Relaxed structures: Cu2GeSe3

Superlattices of Cu2GeSe3 and Li2GeSe3 were built with (001) interfaces. Each has n planes of Cu and then n of Li, and n was varied. Each stands free: its atoms and lattice relaxed, so the two kinds of layer share one in-plane lattice. The two pure crystals are given unstrained, in the same structure.

LiCuGeSe3 (P1), 2 + 2 superlattice, relaxed in PBEsol (GPAW):
24
Lattice="6.8032 -0.0035 0.1179 -3.4045 5.9872 -0.0771 2.4957 -0.0406 13.088" pbc="T T T"
Cu 0.033 1.03 0.01
Se -0.134 1.037 2.395
Se 3.37 2.995 2.403
Se 0.035 4.978 2.378
Ge 2.16 1.042 3.083
Cu 2.314 4.979 3.245
Cu 5.599 3.044 3.26
Se 2.239 0.954 5.541
Se 5.591 3.077 5.637
Se 2.197 5.027 5.629
Ge 4.422 4.974 6.322
Li 1.053 2.997 6.496
Li 4.572 1.071 6.692
Se 4.637 5.001 8.798
Se 1.23 2.823 8.954
Se 4.644 0.895 9.183
Ge 6.877 0.943 9.786
Li 3.513 2.974 9.841
Li 0.139 4.821 9.878
Se 7.076 0.953 12.303
Se 3.619 2.966 12.309
Se 0.148 4.918 12.374
Ge 2.435 4.905 12.987
Cu 5.868 2.867 13.11

Li2GeSe3 (Cc), relaxed in PBEsol (GPAW):
{"group": "Cc", "cell": {"a": 6.83, "b": 12.606, "c": 6.722, "beta": 103.07}, "sites": [["Ge", "4a", 0.4664, 0.0827, 0.4715], ["Li", "4a", 0.0069, 0.0951, 0.0122], ["Li", "4a", 0.4811, 0.2456, 0.9885], ["Se", "4a", 0.1075, 0.427, 0.3401], ["Se", "4a", 0.1082, 0.2664, 0.8642], ["Se", "4a", 0.1188, 0.0809, 0.399]]}
